Crystal record: CoRhAg2Cu4 (P4/nmm)

CoRhAg2Cu4 was built from NiAgCu2 (I4/mmm; itself made from Cu by substitution) by making a 2 + 2 superlattice of Ni and Co (001) planes, then replacing Ni by Rh.

How was it computed?
PBEsol: plane-wave DFT, gave the structure
PET-OMat-S: machine-learned potential, relaxed for itself
r2SCAN: meta-GGA DFT, at the PBEsol geometry

Computing times, on virtual CPUs of a shared Intel Xeon (Granite Rapids) server
Method | k-points | One run
PBEsol | 9×9×3 | 82 s on 12 CPUs
r2SCAN | 9×9×3 | 4.7 min on 6 CPUs
PET-OMat-S | n/a | under 1 s on 1 CPU
One run is the wall time to compute the 16-atom cell from scratch, at fixed geometry with those k-points, plus any analysis of its bands, orbitals and charges, which differs between methods.

The density of states is a broadened average over interpolated bands, and can be 20% or more from the value at the Fermi level itself. Bulk CoRhAg2Cu4 was computed with parallel spins. At its relaxed geometry under PBEsol, one antiparallel start ends about 45 meV per magnetic atom higher, and no other order was tried.

What does the calculation predict?
Formation energy (eV/atom): PBEsol gives 0.227, PET-OMat-S gives 0.213
Spin moment per atom (μB): PBEsol gives 0.21, r2SCAN gives 0.23
Volume per atom (Å³): PBEsol gives 12.92, PET-OMat-S gives 13.57
Bulk modulus (GPa): PET-OMat-S gives 134
Density of states within 0.4 eV of E_F (states/eV per atom): PBEsol gives 0.86, r2SCAN gives 0.46

It has no band gap in PBEsol, and the states at the Fermi level are mainly Co d and Rh d.

What is known of its stability?
At 0 K, PET-OMat-S finds a vibration that is very soft or unstable. In PBEsol it is unstable against its elements.

Where are the atoms?
The crystal is tetragonal (P4/nmm). Its primitive cell in POSCAR format:
CoRhAg2Cu4
1.0
3.8986 0 0
0 3.8986 0
0 0 13.6031
Co Rh Cu Ag
2 2 8 4
Direct
0.5 0.5 0.0019
0 0 0.2481
0.5 0.5 0.4975
0 0 0.7525
0 0.5 0.125
0 0.5 0.625
0.5 0 0.3706
0.5 0 0.8794
0.5 0 0.125
0.5 0 0.625
0 0.5 0.3706
0 0.5 0.8794
0 0 0.0021
0 0 0.498
0.5 0.5 0.2479
0.5 0.5 0.752